Relaxed structures: NaLiTa2O6

In NaLiTa2O6, every Na atom was replaced by H or K. Each began in the structure of NaLiTa2O6, and the atoms and the lattice relaxed within its symmetry.

LiHTa2O6 (R3), unstable to distortion according to a learned potential, relaxed in PBEsol (VASP) (doubtful):
{"group": "R3", "cell": {"a": 5.072, "c": 14.743}, "sites": [["H", "3a", 0, 0, 0.5812], ["Li", "3a", 0, 0, 0.3704], ["O", "9b", 0.0158, 0.3691, 0.4337], ["O", "9b", 0.0227, 0.6774, 0.2449], ["Ta", "3a", 0, 0, 0.1572], ["Ta", "3a", 0, 0, 0.8554]]}

KLiTa2O6 (R3), relaxed in PBEsol (VASP):
{"group": "R3", "cell": {"a": 5.31, "c": 18.54}, "sites": [["K", "3a", 0, 0, 0.3581], ["Li", "3a", 0, 0, 0.5737], ["O", "9b", 0.0073, 0.6179, 0.4499], ["O", "9b", 0.0364, 0.3389, 0.9011], ["Ta", "3a", 0, 0, 0.1662], ["Ta", "3a", 0, 0, 0.8489]]}
